Relaxed structures: Ca3GeO

In Ca3GeO, one O atom in 7 was replaced by H or As. All runs used one cell of 35 atoms, in which the atoms and the lattice relaxed.

H substituting for O in Ca3GeO (Pm-3m), 1 in 7, relaxed in r2SCAN (VASP):
{"group": "R-3", "cell": {"a": 17.678, "c": 8.187}, "sites": [["Ca", "9e", 0, 0.5, 0], ["Ca", "18f", 0.0231, 0.4036, 0.3334], ["Ca", "18f", 0.0239, 0.9012, 0.3277], ["Ca", "18f", 0.0725, 0.2156, 0.9994], ["Ge", "3a", 0, 0, 0], ["Ge", "18f", 0.047, 0.8115, 0.665], ["H", "3b", 0, 0, 0.5], ["O", "18f", 0.0472, 0.8087, 0.166]]}

H substituting for O in Ca3GeO (Pm-3m), 1 in 7, relaxed in PBEsol (GPAW):
{"group": "R-3", "cell": {"a": 17.556, "c": 8.129}, "sites": [["Ca", "9e", 0, 0.5, 0], ["Ca", "18f", 0.0231, 0.4036, 0.3335], ["Ca", "18f", 0.024, 0.9013, 0.3279], ["Ca", "18f", 0.0725, 0.2156, 0.9994], ["Ge", "3a", 0, 0, 0], ["Ge", "18f", 0.0471, 0.8114, 0.665], ["H", "3b", 0, 0, 0.5], ["O", "18f", 0.0473, 0.8088, 0.166]]}

H substituting for O in Ca3GeO (Pm-3m), 1 in 7, relaxed in BEEF-vdW (VASP):
{"group": "R-3", "cell": {"a": 17.853, "c": 8.267}, "sites": [["Ca", "9e", 0, 0.5, 0], ["Ca", "18f", 0.0231, 0.4036, 0.3331], ["Ca", "18f", 0.0239, 0.9011, 0.3278], ["Ca", "18f", 0.0726, 0.2156, 0.9993], ["Ge", "3a", 0, 0, 0], ["Ge", "18f", 0.0471, 0.8115, 0.6651], ["H", "3b", 0, 0, 0.5], ["O", "18f", 0.0472, 0.8088, 0.1662]]}

As substituting for O in Ca3GeO (Pm-3m), 1 in 7, relaxed in r2SCAN (VASP):
{"group": "R-3", "cell": {"a": 18.06, "c": 8.316}, "sites": [["As", "3b", 0, 0, 0.5], ["Ca", "9e", 0, 0.5, 0], ["Ca", "18f", 0.0214, 0.4011, 0.3378], ["Ca", "18f", 0.0215, 0.8936, 0.3202], ["Ca", "18f", 0.0729, 0.2186, 0.0018], ["Ge", "3a", 0, 0, 0], ["Ge", "18f", 0.0482, 0.806, 0.6693], ["O", "18f", 0.0492, 0.8065, 0.1603]]}

As substituting for O in Ca3GeO (Pm-3m), 1 in 7, relaxed in PBEsol (GPAW):
{"group": "R-3", "cell": {"a": 17.928, "c": 8.266}, "sites": [["As", "3b", 0, 0, 0.5], ["Ca", "9e", 0, 0.5, 0], ["Ca", "18f", 0.022, 0.4014, 0.3363], ["Ca", "18f", 0.024, 0.8955, 0.3188], ["Ca", "18f", 0.0734, 0.2189, 0.9997], ["Ge", "3a", 0, 0, 0], ["Ge", "18f", 0.0481, 0.8065, 0.6691], ["O", "18f", 0.0494, 0.8065, 0.1602]]}

As substituting for O in Ca3GeO (Pm-3m), 1 in 7, relaxed in BEEF-vdW (VASP):
{"group": "R-3", "cell": {"a": 18.236, "c": 8.426}, "sites": [["As", "3b", 0, 0, 0.5], ["Ca", "9e", 0, 0.5, 0], ["Ca", "18f", 0.0232, 0.4015, 0.3313], ["Ca", "18f", 0.0299, 0.9008, 0.3163], ["Ca", "18f", 0.0752, 0.2206, 0.9935], ["Ge", "3a", 0, 0, 0], ["Ge", "18f", 0.0482, 0.8061, 0.6704], ["O", "18f", 0.0499, 0.8068, 0.1616]]}
